Relaxed structures: Ba5Ge2Bi

In Ba5Ge2Bi, one Ge atom in 8 was replaced by Al, Si or As. All runs used one cell of 32 atoms, in which the atoms and the lattice relaxed.

Ba5Ge2Bi (Fmmm), relaxed in r2SCAN:
{"group": "Fmmm", "cell": {"a": 12.565, "b": 12.567, "c": 16.287}, "sites": [["Ba", "8e", 0.25, 0.25, 0], ["Ba", "16m", 0, 0.1732, 0.3622], ["Ba", "16n", 0.1732, 0, 0.1378], ["Bi", "8f", 0.25, 0.25, 0.25], ["Ge", "8g", 0.1105, 0, 0.5], ["Ge", "8h", 0, 0.1106, 0]]}

Ba5Ge2Bi (Fmmm), relaxed in PBEsol:
{"group": "Fmmm", "cell": {"a": 12.379, "b": 12.382, "c": 15.889}, "sites": [["Ba", "8e", 0.25, 0.25, 0], ["Ba", "16m", 0, 0.1738, 0.139], ["Ba", "16n", 0.1737, 0, 0.361], ["Bi", "8f", 0.25, 0.25, 0.25], ["Ge", "8g", 0.1104, 0, 0], ["Ge", "8h", 0, 0.1104, 0.5]]}

Ba5Ge2Bi (Fmmm), relaxed in HSE06:
{"group": "Fmmm", "cell": {"a": 12.564, "b": 12.565, "c": 16.332}, "sites": [["Ba", "8e", 0.25, 0.25, 0], ["Ba", "16m", 0, 0.1729, 0.3621], ["Ba", "16n", 0.1729, 0, 0.1379], ["Bi", "8f", 0.25, 0.25, 0.25], ["Ge", "8g", 0.1101, 0, 0.5], ["Ge", "8h", 0, 0.1102, 0]]}

Ba5Ge2Bi (started in Fmmm), relaxed in HISS:
{"group": "I4/mcm", "cell": {"a": 8.865, "c": 16.334}, "sites": [["Ba", "4c", 0, 0, 0], ["Ba", "16l", 0.1733, 0.3267, 0.1378], ["Bi", "4a", 0, 0, 0.25], ["Ge", "8h", 0.1094, 0.3906, 0.5]]}

Al substituting for Ge in Ba5Ge2Bi (Fmmm), 1 in 8, relaxed in r2SCAN:
{"group": "Cmm2", "cell": {"a": 12.586, "b": 16.375, "c": 12.572}, "sites": [["Al", "2b", 0, 0.5, 0.1449], ["Ba", "4d", 0.2468, 0.5, 0.4979], ["Ba", "4d", 0.248, 0.5, 0.9986], ["Ba", "4e", 0, 0.1365, 0.425], ["Ba", "4e", 0, 0.1373, 0.0763], ["Ba", "4e", 0, 0.3593, 0.9206], ["Ba", "4e", 0, 0.3627, 0.5767], ["Ba", "8f", 0.1746, 0.1369, 0.7501], ["Ba", "8f", 0.177, 0.3599, 0.2509], ["Bi", "4c", 0.25, 0.25, 0.502], ["Bi", "4c", 0.25, 0.25, 0.9981], ["Ge", "2a", 0, 0, 0.6406], ["Ge", "2a", 0, 0, 0.859], ["Ge", "2b", 0, 0.5, 0.3616], ["Ge", "4d", 0.1096, 0, 0.2501], ["Ge", "4d", 0.1099, 0.5, 0.7496]]}

Al substituting for Ge in Ba5Ge2Bi (Fmmm), 1 in 8, relaxed in PBEsol:
{"group": "Cmm2", "cell": {"a": 12.375, "b": 16.011, "c": 12.372}, "sites": [["Al", "2b", 0, 0.5, 0.1443], ["Ba", "4d", 0.2479, 0.5, 0.4977], ["Ba", "4d", 0.2479, 0.5, 0.9982], ["Ba", "4e", 0, 0.138, 0.4253], ["Ba", "4e", 0, 0.1386, 0.0762], ["Ba", "4e", 0, 0.3573, 0.9197], ["Ba", "4e", 0, 0.3614, 0.5764], ["Ba", "8f", 0.1749, 0.1384, 0.7502], ["Ba", "8f", 0.1772, 0.3583, 0.2512], ["Bi", "4c", 0.25, 0.25, 0.5018], ["Bi", "4c", 0.25, 0.25, 0.9988], ["Ge", "2a", 0, 0, 0.641], ["Ge", "2a", 0, 0, 0.8598], ["Ge", "2b", 0, 0.5, 0.361], ["Ge", "4d", 0.1097, 0.5, 0.7498], ["Ge", "4d", 0.1098, 0, 0.2503]]}

Al substituting for Ge in Ba5Ge2Bi (Fmmm), 1 in 8, relaxed in HSE06:
{"group": "Cmm2", "cell": {"a": 12.601, "b": 16.401, "c": 12.583}, "sites": [["Al", "2b", 0, 0.5, 0.1443], ["Ba", "4d", 0.2468, 0.5, 0.4977], ["Ba", "4d", 0.2485, 0.5, 0.9988], ["Ba", "4e", 0, 0.1364, 0.4245], ["Ba", "4e", 0, 0.1376, 0.0764], ["Ba", "4e", 0, 0.3599, 0.9214], ["Ba", "4e", 0, 0.3628, 0.577], ["Ba", "8f", 0.1746, 0.1367, 0.75], ["Ba", "8f", 0.176, 0.3604, 0.2507], ["Bi", "4c", 0.25, 0.25, 0.5021], ["Bi", "4c", 0.25, 0.25, 0.9977], ["Ge", "2a", 0, 0, 0.6407], ["Ge", "2a", 0, 0, 0.8587], ["Ge", "2b", 0, 0.5, 0.363], ["Ge", "4d", 0.1092, 0, 0.2497], ["Ge", "4d", 0.1094, 0.5, 0.7498]]}

Si substituting for Ge in Ba5Ge2Bi (Fmmm), 1 in 8, relaxed in r2SCAN:
{"group": "Cmm2", "cell": {"a": 12.566, "b": 16.299, "c": 12.538}, "sites": [["Ba", "4d", 0.2491, 0.5, 0.0009], ["Ba", "4d", 0.2496, 0, 0.4995], ["Ba", "4e", 0, 0.1375, 0.0763], ["Ba", "4e", 0, 0.1379, 0.4231], ["Ba", "4e", 0, 0.3625, 0.5762], ["Ba", "4e", 0, 0.3627, 0.9244], ["Ba", "8f", 0.1733, 0.1377, 0.7501], ["Ba", "8f", 0.1734, 0.3617, 0.2497], ["Bi", "4c", 0.25, 0.25, 0.5001], ["Bi", "4c", 0.25, 0.25, 0.9998], ["Ge", "2a", 0, 0, 0.6394], ["Ge", "2a", 0, 0, 0.8605], ["Ge", "2b", 0, 0.5, 0.3569], ["Ge", "4d", 0.1105, 0.5, 0.7499], ["Ge", "4d", 0.1105, 0, 0.25], ["Si", "2b", 0, 0.5, 0.1437]]}

Si substituting for Ge in Ba5Ge2Bi (Fmmm), 1 in 8, relaxed in PBEsol:
{"group": "Cmm2", "cell": {"a": 12.38, "b": 15.908, "c": 12.346}, "sites": [["Ba", "4d", 0.2489, 0.5, 0.001], ["Ba", "4d", 0.2493, 0, 0.4995], ["Ba", "4e", 0, 0.1387, 0.0757], ["Ba", "4e", 0, 0.1392, 0.4234], ["Ba", "4e", 0, 0.3614, 0.5756], ["Ba", "4e", 0, 0.3617, 0.9253], ["Ba", "8f", 0.1737, 0.3605, 0.2496], ["Ba", "8f", 0.1738, 0.1391, 0.7501], ["Bi", "4c", 0.25, 0.25, 0.5], ["Bi", "4c", 0.25, 0.25, 0.9998], ["Ge", "2a", 0, 0, 0.6396], ["Ge", "2a", 0, 0, 0.8603], ["Ge", "2b", 0, 0.5, 0.3569], ["Ge", "4d", 0.1104, 0.5, 0.7499], ["Ge", "4d", 0.1105, 0, 0.2499], ["Si", "2b", 0, 0.5, 0.1438]]}

Si substituting for Ge in Ba5Ge2Bi (Fmmm), 1 in 8, relaxed in HSE06:
{"group": "Cmm2", "cell": {"a": 12.562, "b": 16.341, "c": 12.536}, "sites": [["Ba", "4d", 0.2491, 0.5, 0.001], ["Ba", "4d", 0.2497, 0, 0.4994], ["Ba", "4e", 0, 0.1376, 0.0765], ["Ba", "4e", 0, 0.138, 0.4227], ["Ba", "4e", 0, 0.3623, 0.5765], ["Ba", "4e", 0, 0.3627, 0.9245], ["Ba", "8f", 0.1727, 0.3618, 0.2496], ["Ba", "8f", 0.1731, 0.1378, 0.7501], ["Bi", "4c", 0.25, 0.25, 0.5001], ["Bi", "4c", 0.25, 0.25, 0.9998], ["Ge", "2a", 0, 0, 0.6397], ["Ge", "2a", 0, 0, 0.8602], ["Ge", "2b", 0, 0.5, 0.3568], ["Ge", "4d", 0.1101, 0.5, 0.75], ["Ge", "4d", 0.1102, 0, 0.2499], ["Si", "2b", 0, 0.5, 0.1436]]}

As substituting for Ge in Ba5Ge2Bi (Fmmm), 1 in 8, relaxed in r2SCAN:
{"group": "Cmm2", "cell": {"a": 12.394, "b": 15.998, "c": 12.99}, "sites": [["As", "2b", 0, 0.5, 0.1012], ["Ba", "4d", 0.2469, 0.5, 0.5026], ["Ba", "4d", 0.2498, 0, 0.9956], ["Ba", "4e", 0, 0.1391, 0.0819], ["Ba", "4e", 0, 0.1393, 0.4195], ["Ba", "4e", 0, 0.3604, 0.5825], ["Ba", "4e", 0, 0.3605, 0.9187], ["Ba", "8f", 0.1641, 0.3706, 0.2504], ["Ba", "8f", 0.1743, 0.1363, 0.7488], ["Bi", "4c", 0.25, 0.25, 0.4996], ["Bi", "4c", 0.25, 0.25, 0.9993], ["Ge", "2a", 0, 0, 0.6392], ["Ge", "2a", 0, 0, 0.8618], ["Ge", "2b", 0, 0.5, 0.3973], ["Ge", "4d", 0.1108, 0.5, 0.7521], ["Ge", "4d", 0.113, 0, 0.2502]]}

As substituting for Ge in Ba5Ge2Bi (Fmmm), 1 in 8, relaxed in PBEsol (doubtful: it relaxed to a cell whose proportions differ from the given one's by over 8%):
{"group": "Cmm2", "cell": {"a": 12.24, "b": 15.603, "c": 12.746}, "sites": [["As", "2b", 0, 0.5, 0.1045], ["Ba", "4d", 0.2471, 0.5, 0.5026], ["Ba", "4d", 0.2499, 0, 0.9955], ["Ba", "4e", 0, 0.1398, 0.0803], ["Ba", "4e", 0, 0.1404, 0.4211], ["Ba", "4e", 0, 0.3583, 0.5822], ["Ba", "4e", 0, 0.3586, 0.9195], ["Ba", "8f", 0.1652, 0.369, 0.2499], ["Ba", "8f", 0.1743, 0.1384, 0.7488], ["Bi", "4c", 0.25, 0.25, 0.0009], ["Bi", "4c", 0.25, 0.25, 0.4979], ["Ge", "2a", 0, 0, 0.6394], ["Ge", "2a", 0, 0, 0.8613], ["Ge", "2b", 0, 0.5, 0.3945], ["Ge", "4d", 0.1105, 0.5, 0.752], ["Ge", "4d", 0.1122, 0, 0.2506]]}

As substituting for Ge in Ba5Ge2Bi (Fmmm), 1 in 8, relaxed in HSE06:
{"group": "Cmm2", "cell": {"a": 12.385, "b": 16.058, "c": 12.988}, "sites": [["As", "2b", 0, 0.5, 0.1016], ["Ba", "4d", 0.2458, 0.5, 0.5028], ["Ba", "4d", 0.2495, 0.5, 0.9956], ["Ba", "4e", 0, 0.1392, 0.0819], ["Ba", "4e", 0, 0.1393, 0.4195], ["Ba", "4e", 0, 0.3607, 0.5823], ["Ba", "4e", 0, 0.361, 0.919], ["Ba", "8f", 0.1645, 0.3705, 0.2503], ["Ba", "8f", 0.1745, 0.1359, 0.7489], ["Bi", "4c", 0.25, 0.25, 0.5008], ["Bi", "4c", 0.25, 0.25, 0.9982], ["Ge", "2a", 0, 0, 0.6401], ["Ge", "2a", 0, 0, 0.8607], ["Ge", "2b", 0, 0.5, 0.3962], ["Ge", "4d", 0.1103, 0.5, 0.7521], ["Ge", "4d", 0.1121, 0, 0.2502]]}

As substituting for Ge in Ba5Ge2Bi (Fmmm), 1 in 8, relaxed in HISS:
{"group": "Cmm2", "cell": {"a": 12.354, "b": 16.061, "c": 12.974}, "sites": [["As", "2b", 0, 0.5, 0.1011], ["Ba", "4d", 0.2457, 0.5, 0.5032], ["Ba", "4d", 0.2494, 0.5, 0.9954], ["Ba", "4e", 0, 0.1391, 0.0814], ["Ba", "4e", 0, 0.1392, 0.4198], ["Ba", "4e", 0, 0.3609, 0.5821], ["Ba", "4e", 0, 0.3612, 0.919], ["Ba", "8f", 0.1645, 0.371, 0.2504], ["Ba", "8f", 0.1749, 0.1357, 0.7489], ["Bi", "4c", 0.25, 0.25, 0.501], ["Bi", "4c", 0.25, 0.25, 0.9979], ["Ge", "2a", 0, 0, 0.6411], ["Ge", "2a", 0, 0, 0.8598], ["Ge", "2b", 0, 0.5, 0.3968], ["Ge", "4d", 0.1098, 0.5, 0.7521], ["Ge", "4d", 0.1113, 0, 0.25]]}
